Relaxed structures: Pb2ZrTiO6

In Pb2ZrTiO6, every Zr atom was replaced by Sn or Hf. Each began in the structure of Pb2ZrTiO6, and the atoms and the lattice relaxed within its symmetry.

Pb2HfTiO6 (Amm2), relaxed in PBE (VASP) (doubtful):
{"group": "Amm2", "cell": {"a": 4.045, "b": 8.042, "c": 8.555}, "sites": [["Hf", "2b", 0.5, 0, 0.0256], ["O", "2a", 0, 0, 0.5022], ["O", "2a", 0, 0, 0.9892], ["O", "2b", 0.5, 0, 0.2564], ["O", "2b", 0.5, 0, 0.7513], ["O", "4e", 0.5, 0.2406, 0.4978], ["Pb", "4d", 0, 0.2295, 0.313], ["Ti", "2b", 0.5, 0, 0.5438]]}
